Crystal record: CuTa2O6 (Cmmm)

CuTa2O6 was derived from CuTa2O6 (P42/mnm) by rearranging the Cu and Ta atoms into a pattern of space group Cmmm.

Method
We optimised the atoms and lattice with plane-wave r2SCAN in VASP, keeping the symmetry. We then ran the hybrid HSE06 (VASP) on the result. For comparison we relaxed it with PBEsol (VASP).

Computing times, on virtual CPUs of a shared Intel Xeon server
Method | k-points | One run
r2SCAN (VASP) | 7×7×4 | not given
r2SCAN (GPAW) | 7×7×4 | 16 min on 8 CPUs
PBEsol (VASP) | 7×7×4 | not given
HLE17 (VASP) | 7×7×4 | not given
HSE06 (VASP) | 3×3×2 | not given
PBEsol+DMFT (w2dynamics) | 8×8×4 | not given
One run is the wall time to compute the 18-atom cell from scratch, at fixed geometry with those k-points, plus any analysis of its bands, orbitals and charges, which differs between methods. Semilocal runs correct the energies, forces and stresses of HSE06 (VASP) for a coarse k-mesh, and a single run's time leaves them out. DMFT's k-points and times are for primitive cells, which can have fewer atoms, and one run covers its bands and all the iterations of its loop.

The HSE06 k-mesh is coarse, which can put its gap about 0.05 eV off. Bulk CuTa2O6 (Cmmm order) was computed with parallel spins. At its relaxed geometry under PBEsol, one antiparallel start ends about 35 meV per magnetic atom higher, and no other order was tried.

Structure
The crystal is orthorhombic, Cmmm (No. 65), with a = 6.583 Å, b = 6.876 Å, c = 9.180 Å. Its sites are O 8n (0, 0.185, 0.171), 8o (0.301, 0, 0.341), 4j (0, 0.200, 1/2), 4g (0.297, 0, 0); Cu 4l (0, 1/2, 0.157); Ta 4k (0, 0, 0.324), 2c (0, 1/2, 1/2), 2a (0, 0, 0).

Stability
At 0 K, the machine-learned potential SevenNet-l3i5 finds it unstable against strain. In r2SCAN another ordering, of space group P42/mnm, lies 34 meV/atom lower.

Properties
Method | Band gap (eV) | Formation energy (eV/atom) | Spin moment per atom (μB) | Volume per atom (Å³)
r2SCAN | 0.33 | −2.528 | 0.11 | 11.54
HSE06 | 2.91 | n/a | 0.11 | n/a
PBEsol | 0.00 | −2.321 | 0.11 | 11.36

In r2SCAN the valence edge is mainly Cu d; the conduction edge is mainly Cu d. Dynamical mean-field theory (PBEsol+DMFT in w2dynamics; U = 9.4 eV and J = 0.98 eV on Cu d; a static U of 8 eV on O p) describes the paramagnet at 600 K. Such results depend on U and J, and a gap is typically 0.6 eV off. The paramagnet is an insulator, whose states are 40% Cu d just below the gap and 5% just above. It has a gap of about 2.4 eV and unscreened d moments of up to 0.9 μB.